Relaxed structures: ReAg2Cl6

Biaxial strain was applied to ReAg2Cl6 in the (0001) plane. Positive strain is tensile. The atoms and the rest of the lattice relaxed, so that the only stress is the imposed one.

ReAg2Cl6 (R-3), -0.8% biaxial strain in the (0001) plane, spin-polarized, relaxed in rev-vdW-DF2 (VASP):
{"group": "R-3", "cell": {"a": 6.457, "c": 16.858}, "sites": [["Ag", "6c", 0, 0, 0.2593], ["Cl", "18f", 0.0115, 0.3979, 0.2481], ["Re", "3b", 0, 0, 0.5]]}

ReAg2Cl6 (R-3), -1.6% biaxial strain in the (0001) plane, spin-polarized, relaxed in rev-vdW-DF2 (VASP):
{"group": "R-3", "cell": {"a": 6.405, "c": 17.01}, "sites": [["Ag", "6c", 0, 0, 0.2677], ["Cl", "18f", 0.009, 0.6113, 0.2477], ["Re", "3b", 0, 0, 0.5]]}

ReAg2Cl6 (R-3), -2.4% biaxial strain in the (0001) plane, spin-polarized, relaxed in rev-vdW-DF2 (VASP):
{"group": "R-3", "cell": {"a": 6.353, "c": 17.157}, "sites": [["Ag", "6c", 0, 0, 0.2732], ["Cl", "18f", 0.0066, 0.3972, 0.2472], ["Re", "3b", 0, 0, 0.5]]}

ReAg2Cl6 (R-3), -2.4% biaxial strain in the (0001) plane, other dimensions held, spin-polarized, relaxed in rev-vdW-DF2 (VASP):
{"group": "R-3", "cell": {"a": 6.353, "c": 16.744}, "sites": [["Ag", "6c", 0, 0, 0.2672], ["Cl", "18f", 0.005, 0.3977, 0.2484], ["Re", "3b", 0, 0, 0.5]]}
